Crystal record: CdPbGeO4 (Pmc21)

CdPbGeO4 was modelled from CdSnGeO4 (Pmc21; itself made from Cd2SnO4 by substitution) by replacing Sn by Pb.

Our DFT code relaxed the cell in r2SCAN, with our DFT code's soft PAW datasets, plane waves to 500 eV, Gaussian smearing of 0.1 eV. A copy was also relaxed with PBEsol (our DFT code) and the hybrid HSE06 (our DFT code).

Computing times, on virtual CPUs of a shared AMD EPYC server
Method | k-points | One run
r2SCAN (our DFT code) | 9×3×5 | 1.9 min on 1 CPU
PBEsol (our DFT code) | 9×3×5 | 58 s on 1 CPU
SCAN+rVV10 (VASP) | 9×3×5 | not given
r2SCAN+rVV10 (our DFT code) | 9×3×5 | 56 s on 1 CPU
HSE06 (our DFT code) | 9×3×5 | 82 s on 6 CPUs
One run is the wall time to compute the 14-atom cell from scratch, at fixed geometry with those k-points, plus any analysis of its bands, orbitals and charges, which differs between methods.

The density of states is a broadened average over interpolated bands, and can be 20% or more from the value at the Fermi level itself.

The crystal is orthorhombic (Pmc21). Its primitive cell in POSCAR format:
CdPbGeO4
1.0
3.295 0 0
0 9.9267 0
0 0 5.9794
O Ge Cd Pb
8 2 2 2
Direct
0 0.0348 0.6178
0 0.4341 0.3156
0 0.9652 0.1178
0 0.5659 0.8156
0.5 0.8184 0.7823
0.5 0.6733 0.2081
0.5 0.3267 0.7081
0.5 0.1816 0.2823
0.5 0.9309 0.527
0.5 0.0691 0.027
0.5 0.5583 0.5414
0.5 0.4417 0.0414
0 0.2486 0.5078
0 0.7514 0.0078

Property | Method and value
Formation energy (eV/atom) | r2SCAN gives −1.036, PBEsol gives −0.968, HSE06 gives −0.849
Volume per atom (Å³) | r2SCAN gives 13.97, PBEsol gives 13.84, HSE06 gives 13.94
Bulk modulus (GPa) | PBEsol gives 67
Density of states within 0.4 eV of E_F (states/eV per atom) | r2SCAN gives 0.10, PBEsol gives 0.13
Shear modulus (GPa) | PBEsol gives 33
Debye temperature from elasticity (K) | PBEsol gives 284
Highest phonon at Γ (cm⁻¹) | r2SCAN gives 541, PBEsol gives 500, HSE06 gives 585

It has no band gap in r2SCAN. The machine-learned potential MACE-MPA-0 has no result, as it relaxes the crystal to another structure.

At 0 K, r2SCAN finds no imaginary vibration at the zone centre.